Relaxed structures: SiGe5N8

In SiGe5N8, every N atom was replaced by P, As or Sb. Each began in the structure of SiGe5N8, and the atoms and the lattice relaxed within its symmetry.

SiGe5N8 (Pm), relaxed in LDA (CP2K):
{"group": "Pm", "cell": {"a": 7.872, "b": 3.016, "c": 7.891, "beta": 119.88}, "sites": [["Ge", "1a", 0.1655, 0, 0.7624], ["Ge", "1a", 0.2365, 0, 0.4071], ["Ge", "1a", 0.5971, 0, 0.8272], ["Ge", "1b", 0.4081, 0.5, 0.1715], ["Ge", "1b", 0.8296, 0.5, 0.2383], ["N", "1a", 0.3323, 0, 0.026], ["N", "1a", 0.3334, 0, 0.6676], ["N", "1a", 0.6981, 0, 0.6603], ["N", "1a", 0.9737, 0, 0.3084], ["N", "1b", 0.0166, 0.5, 0.6957], ["N", "1b", 0.3029, 0.5, 0.3298], ["N", "1b", 0.6693, 0.5, 0.3412], ["N", "1b", 0.6738, 0.5, 0.9734], ["Si", "1b", 0.7631, 0.5, 0.5909]]}

SiGe5P8 (Pm), unstable to distortion according to a learned potential, relaxed in LDA (CP2K):
{"group": "Pm", "cell": {"a": 9.623, "b": 3.7, "c": 9.742, "beta": 119.14}, "sites": [["Ge", "1a", 0.4054, 0, 0.2327], ["Ge", "1a", 0.8167, 0, 0.6121], ["Ge", "1b", 0.1796, 0.5, 0.4036], ["Ge", "1b", 0.2098, 0.5, 0.84], ["Ge", "1b", 0.5911, 0.5, 0.7895], ["P", "1a", 0.0415, 0, 0.2495], ["P", "1a", 0.3585, 0, 0.9751], ["P", "1a", 0.5905, 0, 0.6445], ["P", "1a", 0.6803, 0, 0.3439], ["P", "1b", 0.3151, 0.5, 0.6726], ["P", "1b", 0.413, 0.5, 0.3821], ["P", "1b", 0.6476, 0.5, 0.0513], ["P", "1b", 0.9655, 0.5, 0.6162], ["Si", "1a", 0.7853, 0, 0.187]]}

SiGe5Sb8 (Pm), unstable to distortion according to a learned potential, relaxed in r2SCAN (VASP):
{"group": "Pm", "cell": {"a": 11.037, "b": 4.405, "c": 11.134, "beta": 119.55}, "sites": [["Ge", "1a", 0.2022, 0, 0.8185], ["Ge", "1a", 0.6125, 0, 0.7931], ["Ge", "1b", 0.3879, 0.5, 0.2077], ["Ge", "1b", 0.7975, 0.5, 0.1798], ["Ge", "1b", 0.8144, 0.5, 0.6069], ["Sb", "1a", 0.3331, 0, 0.6691], ["Sb", "1a", 0.4065, 0, 0.3611], ["Sb", "1a", 0.6418, 0, 0.0509], ["Sb", "1a", 0.947, 0, 0.5868], ["Sb", "1b", 0.0571, 0.5, 0.4082], ["Sb", "1b", 0.3567, 0.5, 0.949], ["Sb", "1b", 0.5863, 0.5, 0.6381], ["Sb", "1b", 0.6676, 0.5, 0.3302], ["Si", "1a", 0.1895, 0, 0.4005]]}

SiGe5Sb8 (Pm), unstable to distortion according to a learned potential, relaxed in LDA (CP2K):
{"group": "Pm", "cell": {"a": 10.829, "b": 4.319, "c": 10.977, "beta": 119.5}, "sites": [["Ge", "1a", 0.1974, 0, 0.817], ["Ge", "1a", 0.6175, 0, 0.7979], ["Ge", "1b", 0.384, 0.5, 0.2035], ["Ge", "1b", 0.8005, 0.5, 0.1801], ["Ge", "1b", 0.8134, 0.5, 0.6086], ["Sb", "1a", 0.3348, 0, 0.6712], ["Sb", "1a", 0.4126, 0, 0.364], ["Sb", "1a", 0.6375, 0, 0.0534], ["Sb", "1a", 0.9436, 0, 0.5786], ["Sb", "1b", 0.0597, 0.5, 0.414], ["Sb", "1b", 0.3597, 0.5, 0.9458], ["Sb", "1b", 0.5802, 0.5, 0.6355], ["Sb", "1b", 0.667, 0.5, 0.3298], ["Si", "1a", 0.1921, 0, 0.4006]]}
